Relaxed structures: Mo4SSe7

Biaxial strain was applied to Mo4SSe7 in the (001) plane. Positive strain is tensile. Indices refer to the conventional cell of the ordered crystal (Pm). On the hexagonal axes of the simpler crystal in which S and Se aren't told apart, (001) is of the type {0001}. The atoms and the rest of the lattice relaxed, so that the only stress is the imposed one.

Mo4SSe7 (Pm), -1.5% biaxial strain in the (001) plane, relaxed in rev-vdW-DF2 (VASP):
{"group": "Pm", "cell": {"a": 5.603, "b": 3.236, "c": 13.05, "beta": 90.01}, "sites": [["Mo", "1a", 0.3333, 0, 0.2508], ["Mo", "1a", 0.6635, 0, 0.7467], ["Mo", "1b", 0.1695, 0.5, 0.7467], ["Mo", "1b", 0.8337, 0.5, 0.2511], ["S", "1a", 0.3331, 0, 0.6292], ["Se", "1a", 0.3328, 0, 0.8788], ["Se", "1a", 0.6662, 0, 0.3813], ["Se", "1a", 0.667, 0, 0.1206], ["Se", "1b", 0.1665, 0.5, 0.1205], ["Se", "1b", 0.1676, 0.5, 0.3815], ["Se", "1b", 0.8333, 0.5, 0.6164], ["Se", "1b", 0.8337, 0.5, 0.8764]]}

Mo4SSe7 (Pm), -0.75% biaxial strain in the (001) plane, relaxed in rev-vdW-DF2 (VASP):
{"group": "Pm", "cell": {"a": 5.645, "b": 3.261, "c": 13.002, "beta": 90.01}, "sites": [["Mo", "1a", 0.3332, 0, 0.2508], ["Mo", "1a", 0.6633, 0, 0.7467], ["Mo", "1b", 0.1697, 0.5, 0.7467], ["Mo", "1b", 0.8336, 0.5, 0.2511], ["S", "1a", 0.3331, 0, 0.6294], ["Se", "1a", 0.3328, 0, 0.8786], ["Se", "1a", 0.6662, 0, 0.381], ["Se", "1a", 0.667, 0, 0.1209], ["Se", "1b", 0.1665, 0.5, 0.1208], ["Se", "1b", 0.1676, 0.5, 0.3813], ["Se", "1b", 0.8333, 0.5, 0.6167], ["Se", "1b", 0.8337, 0.5, 0.8761]]}

Mo4SSe7 (Pm), +0.75% biaxial strain in the (001) plane, relaxed in rev-vdW-DF2 (VASP):
{"group": "Pm", "cell": {"a": 5.731, "b": 3.31, "c": 12.909, "beta": 90.01}, "sites": [["Mo", "1a", 0.3333, 0, 0.2508], ["Mo", "1a", 0.6629, 0, 0.7467], ["Mo", "1b", 0.1702, 0.5, 0.7467], ["Mo", "1b", 0.8336, 0.5, 0.2511], ["S", "1a", 0.3331, 0, 0.6297], ["Se", "1a", 0.3327, 0, 0.8783], ["Se", "1a", 0.6662, 0, 0.3806], ["Se", "1a", 0.667, 0, 0.1213], ["Se", "1b", 0.1665, 0.5, 0.1212], ["Se", "1b", 0.1675, 0.5, 0.3809], ["Se", "1b", 0.8333, 0.5, 0.6171], ["Se", "1b", 0.8337, 0.5, 0.8756]]}

Mo4SSe7 (Pm), +1.5% biaxial strain in the (001) plane, relaxed in rev-vdW-DF2 (VASP):
{"group": "Pm", "cell": {"a": 5.773, "b": 3.334, "c": 12.865, "beta": 90.01}, "sites": [["Mo", "1a", 0.3333, 0, 0.2508], ["Mo", "1a", 0.6627, 0, 0.7467], ["Mo", "1b", 0.1704, 0.5, 0.7467], ["Mo", "1b", 0.8336, 0.5, 0.2511], ["S", "1a", 0.3332, 0, 0.6299], ["Se", "1a", 0.3327, 0, 0.8782], ["Se", "1a", 0.6662, 0, 0.3804], ["Se", "1a", 0.667, 0, 0.1215], ["Se", "1b", 0.1665, 0.5, 0.1214], ["Se", "1b", 0.1675, 0.5, 0.3806], ["Se", "1b", 0.8333, 0.5, 0.6173], ["Se", "1b", 0.8337, 0.5, 0.8753]]}

Mo4SSe7 (Pm), +1.5% biaxial strain in the (001) plane, other dimensions held, relaxed in rev-vdW-DF2 (VASP):
{"group": "Pm", "cell": {"a": 5.773, "b": 3.334, "c": 12.973, "beta": 90.01}, "sites": [["Mo", "1a", 0.3333, 0, 0.2508], ["Mo", "1a", 0.6627, 0, 0.7467], ["Mo", "1b", 0.1704, 0.5, 0.7467], ["Mo", "1b", 0.8336, 0.5, 0.2511], ["S", "1a", 0.3331, 0, 0.6309], ["Se", "1a", 0.3328, 0, 0.8772], ["Se", "1a", 0.6662, 0, 0.3794], ["Se", "1a", 0.667, 0, 0.1225], ["Se", "1b", 0.1665, 0.5, 0.1224], ["Se", "1b", 0.1674, 0.5, 0.3796], ["Se", "1b", 0.8333, 0.5, 0.6183], ["Se", "1b", 0.8338, 0.5, 0.8743]]}
